Relaxed structures: Ta3W4

One point defect at a time was put into Ta3W4: W-on-Ta antisite; W vacancy (site 2 of 2). The perfect cell has 35 atoms. Its lattice was held, and the atoms relaxed.

Ta3W4 (R3), relaxed in r2SCAN:
{"group": "R3", "cell": {"a": 11.995, "c": 2.805}, "sites": [["Ta", "9b", 0.0492, 0.2365, 0.381], ["W", "3a", 0, 0, 0.7217], ["W", "9b", 0.1415, 0.713, 0.7117]]}

Ta3W4 (R3), relaxed in r2SCAN+D3(BJ):
{"group": "R3", "cell": {"a": 11.945, "c": 2.795}, "sites": [["Ta", "9b", 0.0492, 0.2366, 0.381], ["W", "3a", 0, 0, 0.7216], ["W", "9b", 0.1416, 0.7131, 0.7118]]}

A neutral W-on-Ta antisite in Ta3W4 (R3), 35-atom cell, relaxed in r2SCAN:
35
Lattice="6.9255 0 4.675 -3.4628 5.9977 4.675 -3.4628 -5.9977 4.675" pbc="T T T"
W 0.019 0.007 2.012
Ta 2.459 0.829 3.847
Ta -0.51 -2.536 3.869
Ta -1.946 1.708 3.87
W -2.967 -3.428 4.811
W 4.453 -0.872 4.8
W 0.001 -0.002 4.826
W -1.466 4.308 4.811
W -1.006 -5.167 5.744
W 1.99 -1.706 5.732
W -2.476 -0.874 5.74
Ta 4.981 1.713 5.742
W 0.483 2.58 5.734
Ta -3.972 3.457 5.745
W 3.942 -3.42 6.672
Ta -0.512 -2.565 6.668
W -4.931 -1.707 6.674
Ta 2.457 0.83 6.675
Ta -1.947 1.715 6.679
W 0.975 5.136 6.665
Ta 1.522 -4.282 7.617
W -2.983 -3.416 7.61
W 4.446 -0.874 7.608
W -0.001 0.001 7.636
Ta -4.469 0.83 7.641
Ta 2.955 3.454 7.618
W -1.469 4.288 7.608
W 1.99 -1.704 8.539
W -2.471 -0.874 8.54
W 0.482 2.58 8.539
Ta -0.512 -2.541 9.485
Ta 2.457 0.829 9.487
Ta -1.969 1.704 9.495
W -0.001 0.002 10.443
W -0.003 -0.001 13.242

A neutral W-on-Ta antisite in Ta3W4 (R3), 35-atom cell, relaxed in PBE:
35
Lattice="6.9633 0 4.6912 -3.4816 6.0304 4.6912 -3.4816 -6.0304 4.6912" pbc="T T T"
W 0.018 0.006 2.018
Ta -0.511 -2.552 3.883
Ta 2.471 0.835 3.862
Ta -1.958 1.717 3.884
W -2.983 -3.447 4.827
W 4.476 -0.876 4.818
W 0.001 -0.002 4.842
W -1.474 4.33 4.827
W -1.011 -5.194 5.764
W 2.001 -1.716 5.753
W -2.49 -0.878 5.76
Ta 5.007 1.721 5.762
W 0.486 2.594 5.755
Ta -3.992 3.475 5.765
W 3.965 -3.438 6.696
Ta -0.514 -2.578 6.692
W -4.958 -1.717 6.697
Ta 2.47 0.836 6.699
Ta -1.959 1.723 6.702
W 0.981 5.165 6.689
Ta 1.528 -4.307 7.643
W -2.998 -3.435 7.636
W 4.471 -0.878 7.635
Ta 2.973 3.473 7.644
W -1.477 4.311 7.635
W -0.001 0.001 7.66
Ta -4.494 0.836 7.666
W 2.001 -1.715 8.57
W -2.486 -0.877 8.57
W 0.485 2.594 8.569
Ta -0.513 -2.556 9.517
Ta 2.47 0.836 9.52
Ta -1.98 1.713 9.527
W -0.001 0.002 10.477
W -0.002 -0.001 13.286

A neutral W-on-Ta antisite in Ta3W4 (R3), 35-atom cell, relaxed in r2SCAN+D3(BJ):
35
Lattice="6.8964 0 4.6591 -3.4482 5.9725 4.6591 -3.4482 -5.9725 4.6591" pbc="T T T"
W 0.018 0.007 2.004
Ta 2.449 0.826 3.834
Ta -0.508 -2.527 3.856
Ta -1.939 1.701 3.856
W -2.954 -3.413 4.794
W 4.434 -0.867 4.785
W 0.001 -0.002 4.809
W -1.46 4.29 4.795
W -1.001 -5.144 5.724
W 1.981 -1.699 5.713
W -2.465 -0.869 5.721
Ta 4.959 1.707 5.722
W 0.481 2.568 5.715
Ta -3.956 3.441 5.726
W 3.926 -3.406 6.649
Ta -0.51 -2.554 6.646
W 0.971 5.115 6.643
W -4.911 -1.7 6.652
Ta 2.447 0.827 6.653
Ta -1.94 1.708 6.656
Ta 1.514 -4.264 7.591
W -2.97 -3.402 7.584
W 4.429 -0.87 7.583
W 0 0.001 7.61
Ta -4.449 0.827 7.614
Ta 2.943 3.438 7.592
W -1.464 4.27 7.582
W 1.981 -1.697 8.511
W -2.461 -0.869 8.512
W 0.48 2.568 8.51
Ta -0.51 -2.532 9.453
Ta 2.447 0.826 9.455
Ta -1.961 1.697 9.462
W -0.001 0.001 10.407
W -0.003 -0.001 13.196

A neutral W vacancy (site 2 of 2) in Ta3W4 (R3), 35-atom cell, relaxed in r2SCAN:
{"group": "R3", "cell": {"a": 11.995, "c": 14.025}, "sites": [["Ta", "9b", 0.1446, 0.7144, 0.5432], ["Ta", "9b", 0.1447, 0.7151, 0.3429], ["Ta", "9b", 0.1463, 0.7172, 0.1424], ["Ta", "9b", 0.1463, 0.7156, 0.9437], ["Ta", "9b", 0.155, 0.712, 0.7453], ["W", "3a", 0, 0, 0.3417], ["W", "3a", 0, 0, 0.5454], ["W", "3a", 0, 0, 0.7446], ["W", "3a", 0, 0, 0.9445], ["W", "9b", 0.0459, 0.2398, 0.0079], ["W", "9b", 0.0462, 0.2383, 0.2083], ["W", "9b", 0.0466, 0.2389, 0.8081], ["W", "9b", 0.0476, 0.2379, 0.4088], ["W", "9b", 0.0479, 0.2391, 0.6093]]}

A neutral W vacancy (site 2 of 2) in Ta3W4 (R3), 35-atom cell, relaxed in PBE:
{"group": "R3", "cell": {"a": 12.061, "c": 14.073}, "sites": [["Ta", "9b", 0.1446, 0.7148, 0.343], ["Ta", "9b", 0.1446, 0.7143, 0.5431], ["Ta", "9b", 0.1461, 0.7169, 0.1425], ["Ta", "9b", 0.1462, 0.7154, 0.9437], ["Ta", "9b", 0.1549, 0.712, 0.7453], ["W", "3a", 0, 0, 0.3418], ["W", "3a", 0, 0, 0.545], ["W", "3a", 0, 0, 0.7445], ["W", "3a", 0, 0, 0.9444], ["W", "9b", 0.046, 0.2399, 0.0079], ["W", "9b", 0.0463, 0.2384, 0.2083], ["W", "9b", 0.0467, 0.2391, 0.8081], ["W", "9b", 0.0476, 0.2379, 0.4088], ["W", "9b", 0.0477, 0.239, 0.6092]]}

A neutral W vacancy (site 2 of 2) in Ta3W4 (R3), 35-atom cell, relaxed in r2SCAN+D3(BJ):
{"group": "R3", "cell": {"a": 11.945, "c": 13.977}, "sites": [["Ta", "9b", 0.1445, 0.7144, 0.5432], ["Ta", "9b", 0.1446, 0.7151, 0.3429], ["Ta", "9b", 0.1462, 0.7171, 0.1424], ["Ta", "9b", 0.1463, 0.7156, 0.9437], ["Ta", "9b", 0.1551, 0.7119, 0.7455], ["W", "3a", 0, 0, 0.3413], ["W", "3a", 0, 0, 0.5453], ["W", "3a", 0, 0, 0.7445], ["W", "3a", 0, 0, 0.9446], ["W", "9b", 0.0459, 0.2398, 0.0079], ["W", "9b", 0.0463, 0.2379, 0.2082], ["W", "9b", 0.0466, 0.2389, 0.808], ["W", "9b", 0.0476, 0.2378, 0.4089], ["W", "9b", 0.048, 0.2391, 0.6093]]}
